Computed properties of Cs4SSe (P4/mmm)

This crystal was built from K4SSe (P4/mmm) by replacing K by Cs.

Structure relaxed by r2SCAN in the program VASP. Also run on that structure: G0W0@PBEsol (VASP). Relaxed separately: PBEsol (VASP) and the machine-learned potential PET-OMat-S.

Computing times, on virtual CPUs of a shared AMD EPYC server
Method | k-points | One run
r2SCAN (VASP) | 4×4×3 | 1.8 min on 1 CPU
PBEsol (VASP) | 4×4×3 | 34 s on 1 CPU
LAK (VASP) | 4×4×3 | 3.1 min on 1 CPU
MS-B86bl (VASP) | 4×4×3 | 2.4 min on 1 CPU
DD-RSH-CAM (VASP) | 3×3×2 | 4.8 min on 1 CPU
HSE06 (VASP) | 3×3×2 | 4.4 min on 1 CPU
G0W0@PBEsol (VASP) | 4×4×3 | 15 min on 16 CPUs
evGW@r2SCAN (VASP) | 2×2×2 | 8.4 min on 16 CPUs
PET-OMat-S | n/a | under 1 s on 1 CPU
One run is the wall time to compute the 6-atom cell from scratch, at fixed geometry with those k-points, plus any analysis of its bands, orbitals and charges, which differs between methods. One run of DD-RSH-CAM (VASP) leaves out the run for its permittivity. Semilocal runs correct the energies, forces and stresses of HSE06 (VASP) for a coarse k-mesh, and a single run's time leaves them out.

The G0W0@PBEsol gap is rough, as its basis and k-mesh aren't fully converged. The formation energy's elemental references include the S8 molecule.

Property | r2SCAN | G0W0@PBEsol | PBEsol | PET-OMat-S
Band gap (eV) | 2.20 | 3.11 | 1.91 | n/a
Formation energy (eV/atom) | −1.256 | n/a | −1.080 | −1.053
Volume per atom (Å³) | 47.80 | n/a | 45.30 | 48.97
Mean static permittivity | n/a | n/a | 7.0 | n/a
Bulk modulus (GPa) | n/a | n/a | 15 | 13
Harmonic-mean electron mass (m_e) | 0.351 | n/a | 0.330 | n/a

In r2SCAN the gap is nearly direct; the valence edge is mainly S p; the conduction edge is mainly Cs s. evGW@r2SCAN tends to overestimate gaps. The self-consistent evGW@r2SCAN in the program VASP gives a band gap of 3.90 eV.

At 0 K, r2SCAN finds no imaginary vibration at the zone centre.

data_Cs4SSe
_symmetry_space_group_name_H-M 'P4/mmm'
_symmetry_Int_Tables_number 123
_cell_length_a 5.869
_cell_length_b 5.869
_cell_length_c 8.327
_cell_angle_alpha 90
_cell_angle_beta 90
_cell_angle_gamma 90
loop_
_atom_site_label
_atom_site_fract_x
_atom_site_fract_y
_atom_site_fract_z
S1 0.5 0.5 0.5
Cs1 0 0.5 0.257
Se1 0 0 0